Relaxed structures: GeSi11

In GeSi11, one Ge atom in 4 was replaced by N, Al or Bi. All runs used one cell of 48 atoms, in which the atoms and the lattice relaxed.

GeSi11 (P3m1), relaxed in LDA (VASP):
{"group": "P3m1", "cell": {"a": 3.823, "c": 18.945}, "sites": [["Ge", "1c", "2/3", "1/3", 0.4789], ["Si", "1a", 0, 0, 0.1867], ["Si", "1a", 0, 0, 0.3112], ["Si", "1a", 0, 0, 0.5228], ["Si", "1a", 0, 0, 0.6469], ["Si", "1a", 0, 0, 0.8546], ["Si", "1a", 0, 0, 0.979], ["Si", "1c", "2/3", "1/3", 0.0206], ["Si", "1c", "2/3", "1/3", 0.1451], ["Si", "1c", "2/3", "1/3", 0.3525], ["Si", "1c", "2/3", "1/3", 0.6885], ["Si", "1c", "2/3", "1/3", 0.813]]}

N substituting for Ge in GeSi11 (P3m1), 1 in 4, relaxed in LDA (VASP):
{"group": "P3m1", "cell": {"a": 7.579, "c": 18.726}, "sites": [["Ge", "3d", 0.0037, 0.5019, 0.4796], ["N", "1a", 0, 0, 0.4788], ["Si", "1a", 0, 0, 0.0198], ["Si", "1a", 0, 0, 0.1447], ["Si", "1a", 0, 0, 0.3756], ["Si", "1a", 0, 0, 0.6897], ["Si", "1a", 0, 0, 0.814], ["Si", "1c", "2/3", "1/3", 0.188], ["Si", "1c", "2/3", "1/3", 0.3122], ["Si", "1c", "2/3", "1/3", 0.5207], ["Si", "1c", "2/3", "1/3", 0.6445], ["Si", "1c", "2/3", "1/3", 0.8525], ["Si", "1c", "2/3", "1/3", 0.9794], ["Si", "3d", 0, 0.5, 0.3538], ["Si", "3d", 0.0004, 0.5002, 0.023], ["Si", "3d", 0.0005, 0.5002, 0.8087], ["Si", "3d", 0.0028, 0.5014, 0.1489], ["Si", "3d", 0.0033, 0.5017, 0.6825], ["Si", "3d", 0.1455, 0.291, 0.5141], ["Si", "3d", 0.1612, 0.3223, 0.3185], ["Si", "3d", 0.1624, 0.3248, 0.6398], ["Si", "3d", 0.1635, 0.327, 0.1921], ["Si", "3d", 0.1678, 0.3356, 0.9789], ["Si", "3d", 0.1681, 0.3363, 0.8535]]}

Al substituting for Ge in GeSi11 (P3m1), 1 in 4, spin-polarized, relaxed in LDA (VASP):
{"group": "P3m1", "cell": {"a": 7.641, "c": 19.021}, "sites": [["Al", "1a", 0, 0, 0.476], ["Ge", "3d", 0.0023, 0.5011, 0.4787], ["Si", "1a", 0, 0, 0.0211], ["Si", "1a", 0, 0, 0.1452], ["Si", "1a", 0, 0, 0.3497], ["Si", "1a", 0, 0, 0.6887], ["Si", "1a", 0, 0, 0.8127], ["Si", "1c", "2/3", "1/3", 0.187], ["Si", "1c", "2/3", "1/3", 0.3114], ["Si", "1c", "2/3", "1/3", 0.5227], ["Si", "1c", "2/3", "1/3", 0.6467], ["Si", "1c", "2/3", "1/3", 0.8553], ["Si", "1c", "2/3", "1/3", 0.9789], ["Si", "3d", 0.0011, 0.5006, 0.3525], ["Si", "3d", 0.1665, 0.333, 0.855], ["Si", "3d", 0.1665, 0.333, 0.9789], ["Si", "3d", 0.1667, 0.3334, 0.3096], ["Si", "3d", 0.1673, 0.3346, 0.525], ["Si", "3d", 0.1675, 0.335, 0.1859], ["Si", "3d", 0.1678, 0.3356, 0.6477], ["Si", "3d", 0.5001, 0.0003, 0.0204], ["Si", "3d", 0.5002, 0.0004, 0.8136], ["Si", "3d", 0.5003, 0.0006, 0.1443], ["Si", "3d", 0.5004, 0.0008, 0.6899]]}

Bi substituting for Ge in GeSi11 (P3m1), 1 in 4, relaxed in LDA (VASP):
{"group": "P3m1", "cell": {"a": 7.69, "c": 18.968}, "sites": [["Bi", "1a", 0, 0, 0.4777], ["Ge", "3d", 0.5017, 0.0035, 0.4776], ["Si", "1a", 0, 0, 0.0209], ["Si", "1a", 0, 0, 0.1455], ["Si", "1a", 0, 0, 0.3386], ["Si", "1a", 0, 0, 0.6883], ["Si", "1a", 0, 0, 0.8132], ["Si", "1c", "2/3", "1/3", 0.1851], ["Si", "1c", "2/3", "1/3", 0.3099], ["Si", "1c", "2/3", "1/3", 0.5246], ["Si", "1c", "2/3", "1/3", 0.6489], ["Si", "1c", "2/3", "1/3", 0.8559], ["Si", "1c", "2/3", "1/3", 0.9798], ["Si", "3d", 0, 0.5, 0.0196], ["Si", "3d", 0.1661, 0.3322, 0.855], ["Si", "3d", 0.1661, 0.3323, 0.9794], ["Si", "3d", 0.1679, 0.3358, 0.1841], ["Si", "3d", 0.1683, 0.3366, 0.6508], ["Si", "3d", 0.1699, 0.3398, 0.3082], ["Si", "3d", 0.181, 0.3621, 0.5277], ["Si", "3d", 0.5003, 0.0006, 0.3509], ["Si", "3d", 0.5004, 0.0007, 0.8154], ["Si", "3d", 0.5004, 0.0007, 0.1438], ["Si", "3d", 0.5009, 0.0018, 0.6912]]}
